Orthorhombic NbMo4 from first principles

NbMo4 was modelled from TiMo4 (Fmmm; itself made from Mo by substitution) by replacing Ti by Nb.

Structure relaxed by PBE in the program VASP. Also run on that structure: LAK (VASP). Relaxed separately: the machine-learned potential PET-MAD-S 1.6.

Computing times, on virtual CPUs of a shared server
Method | k-points | One run
PBE (VASP) | 13×13×13 | 4.1 min on 2 CPUs
LAK (VASP) | 13×13×13 | 2.7 min on 16 CPUs
PET-MAD-S 1.6 | n/a | under 1 s on 1 CPU
One run is the wall time to compute the 5-atom cell from scratch, at fixed geometry with those k-points, plus any analysis of its bands, orbitals and charges, which differs between methods.

The density of states is a broadened average over interpolated bands, and can be 20% or more from the value at the Fermi level itself.

The crystal is orthorhombic (Fmmm). Its primitive cell in fractional coordinates:
a, b, c = 2.762, 2.762, 11.379 Å; α, β, γ = 85.37°, 94.63°, 70.43°
Nb 0 0 0
Mo 0.6027 0.3973 0.2054
Mo 0.2008 0.7992 0.4015
Mo 0.7992 0.2008 0.5985
Mo 0.3973 0.6027 0.7946

Property | Method and value
Formation energy (eV/atom) | PBE gives −0.049, PET-MAD-S 1.6 gives −0.026
Volume per atom (Å³) | PBE gives 16.20, PET-MAD-S 1.6 gives 16.19
Bulk modulus (GPa) | PET-MAD-S 1.6 gives 166
Density of states at E_F (states/eV per atom) | PBE gives 0.54, LAK gives 0.48
Highest phonon at Γ (cm⁻¹) | PET-MAD-S 1.6 gives 213

It has no band gap in PBE, and the states at the Fermi level are mainly Mo d.

At 0 K, local-orbital WC in the program SIESTA finds no imaginary vibration at the zone centre.